MnRhPtAu (Pmmm)

MnRhPtAu was built from TiIrPtNi (Pmmm) by replacing Ni by Au, then replacing Ti by Mn, then replacing Ir by Rh.

Method
We optimised the atoms and lattice with plane-wave r2SCAN in our DFT code, keeping the symmetry. For comparison we relaxed it with PBEsol (our DFT code) and the machine-learned potential PET-OMat-S.

Computing times, on virtual CPUs of a shared Intel Xeon server
Method | k-points | One run
r2SCAN (our DFT code) | 10×10×5 | 3.3 min on 2 CPUs
PBEsol (our DFT code) | 10×10×5 | 3.7 min on 1 CPU
r2SCAN (our DFT code, second run) | 10×10×5 | 2.8 min on 2 CPUs
OFR2 (VASP) | 10×10×5 | not given
PET-OMat-S | n/a | under 1 s on 1 CPU
PBEsol+DMFT (w2dynamics) | 10×10×10 | not given
One run is the wall time to compute the 8-atom cell from scratch, at fixed geometry with those k-points, plus any analysis of its bands, orbitals and charges, which differs between methods. DMFT's k-points and times are for primitive cells, which can have fewer atoms, and one run covers its bands and all the iterations of its loop.

r2SCAN tends to overstate a metal's moments. The formation energy's elemental references include antiferromagnetic fcc Mn. The density of states is a broadened average over interpolated bands, and can be 20% or more from the value at the Fermi level itself. Bulk MnRhPtAu was computed with one antiparallel order, which can lower its symmetry. At its relaxed geometry under PBEsol, the parallel order ends about 35 meV per magnetic atom higher, and no other order was tried.

Properties
Property | r2SCAN | PBEsol | PET-OMat-S
Formation energy (eV/atom) | −0.290 | −0.102 | −0.157
Volume per atom (Å³) | 15.15 | 14.61 | 15.30
Bulk modulus (GPa) | n/a | 213 | 152
Density of states within 0.4 eV of E_F (states/eV per atom) | 0.88 | 0.96 | n/a
Shear modulus (GPa) | n/a | 86 | 67
Debye temperature from elasticity (K) | n/a | 319 | 284

It has no band gap in r2SCAN, and the states at the Fermi level are mainly Rh d and Pt d. The hybrid HSE06 in our DFT code has no result, as its electronic state failed the program's own checks. The hybrid HSEsol in our DFT code has no result, as its electronic state failed the program's own checks. Dynamical mean-field theory (PBEsol+DMFT in w2dynamics; U = 6 eV and J = 0.76 eV on Mn d; U = 4.5 eV and J = 0.67 eV on Rh d) describes the paramagnet at 600 K. Such results depend on U and J. The paramagnet is a metal whose carriers scatter off the localised d electrons of Mn, so no mass enhancement is given. It has unscreened d moments of up to 4.0 μB.

Stability
At 0 K, r2SCAN finds no imaginary vibration at the zone centre.

Structure
The crystal is orthorhombic (Pmmm). Its 8-atom cell in POSCAR format:
MnRhPtAu
1.0
3.8609 0 0
0 3.9739 0
0 0 7.9007
Mn Au Rh Pt
2 2 2 2
Direct
0 0 0
0 0 0.5
0 0.5 0.25
0 0.5 0.75
0.5 0.5 0
0.5 0.5 0.5
0.5 0 0.25
0.5 0 0.75